Relaxed structures: Mg4I5Br3

Sheets with different numbers of (001) layers were taken from layered Mg4I5Br3, stacked as in the bulk. Indices refer to the conventional cell of the ordered crystal (Cm). On the hexagonal axes of the simpler crystal in which Br and I aren't told apart, (001) is of the type {0001}. Each sheet stands free in vacuum, and its atoms and in-plane lattice relaxed.

Mg4I5Br3 (Cm), relaxed in r2SCAN+D3(BJ) (VASP):
{"group": "Cm", "cell": {"a": 13.908, "b": 8.075, "c": 6.772, "beta": 91.92}, "sites": [["Br", "2a", 0.1633, 0.5, 0.7946], ["Br", "2a", 0.3374, 0, 0.2112], ["Br", "2a", 0.3377, 0.5, 0.2165], ["I", "2a", 0.163, 0, 0.7578], ["I", "4b", 0.0869, 0.2511, 0.2557], ["I", "4b", 0.4124, 0.2509, 0.7471], ["Mg", "2a", 0.4975, 0.5, 0.0044], ["Mg", "2a", 0.4996, 0, 0.9997], ["Mg", "4b", 0.2515, 0.2541, 0.0051]]}

A sheet of Mg4I5Br3 (Cm), 1 layer, relaxed in r2SCAN+D3(BJ) (VASP):
12
Lattice="8.0514 -0.0028 0 -3.995 6.9903 0 0 0 16.458" pbc="T T F"
I 4.037 2.32 6.485
I -1.979 5.828 6.485
Br 0.006 2.332 6.821
Br 2.027 5.83 6.786
Mg -1.995 3.494 8.215
Mg 2.029 3.526 8.213
Mg 0.058 6.973 8.209
Mg 4.029 6.971 8.213
Br 4.055 4.653 9.61
I 2.027 1.159 9.908
I 6.035 1.165 9.947
I 0.014 4.666 9.947

A sheet of Mg4I5Br3 (Cm), 1 layer, relaxed in PBE+D3(BJ) (VASP):
12
Lattice="8.0157 -0.0033 0 -3.9778 6.9591 0 0 0 16.458" pbc="T T F"
I 4.02 2.311 6.476
I -1.972 5.801 6.476
Br 0.006 2.321 6.8
Br 2.019 5.803 6.765
Mg -1.987 3.478 8.219
Mg 2.02 3.508 8.212
Mg 0.056 6.942 8.208
Mg 4.012 6.94 8.212
Br 4.036 4.632 9.634
I 2.017 1.154 9.919
I 6.008 1.159 9.958
I 0.014 4.645 9.958

A sheet of Mg4I5Br3 (Cm), 2 layers, relaxed in r2SCAN+D3(BJ) (VASP):
24
Lattice="8.0471 -0.0012 0 -3.9915 6.9874 0 0 0 23.1675" pbc="T T F"
I 4.042 2.321 6.453
I -1.975 5.82 6.453
Br 2.03 5.827 6.748
Br 0.001 2.335 6.782
Mg -1.991 3.491 8.192
Mg 2.03 3.528 8.169
Mg 0.063 6.969 8.174
Mg 4.026 6.967 8.169
Br 4.053 4.652 9.584
I 2.017 1.164 9.844
I 6.038 1.159 9.913
I 0.024 4.662 9.913
I 3.861 2.435 13.248
I -2.163 5.92 13.248
Br 1.848 5.933 13.521
Br -0.17 2.434 13.558
Mg 3.873 0.087 14.95
Mg 7.838 0.085 14.956
Mg 1.849 3.632 14.956
Mg 5.876 3.594 14.97
Br 3.869 4.759 16.361
I 1.846 1.263 16.649
I 5.855 1.267 16.69
I -0.161 4.768 16.69

A sheet of Mg4I5Br3 (Cm), 2 layers, relaxed in PBE+D3(BJ) (VASP):
24
Lattice="8.0097 -0.0017 0 -3.9733 6.9546 0 0 0 23.1675" pbc="T T F"
I 4.023 2.311 6.467
I -1.967 5.792 6.467
Br 2.019 5.8 6.746
Br 0 2.324 6.783
Mg -1.984 3.476 8.22
Mg 2.019 3.511 8.189
Mg 0.06 6.937 8.198
Mg 4.007 6.935 8.189
Br 4.03 4.633 9.629
I 2.004 1.16 9.876
I 6.01 1.153 9.947
I 0.024 4.64 9.947
I 3.845 2.424 13.217
I -2.153 5.89 13.217
Br -0.168 2.421 13.517
Br 1.842 5.903 13.478
Mg 3.854 0.087 14.925
Mg 7.804 0.085 14.933
Mg 1.841 3.612 14.933
Mg 5.85 3.576 14.953
Br 3.851 4.737 16.363
I 1.838 1.257 16.638
I 5.828 1.259 16.681
I -0.158 4.746 16.681
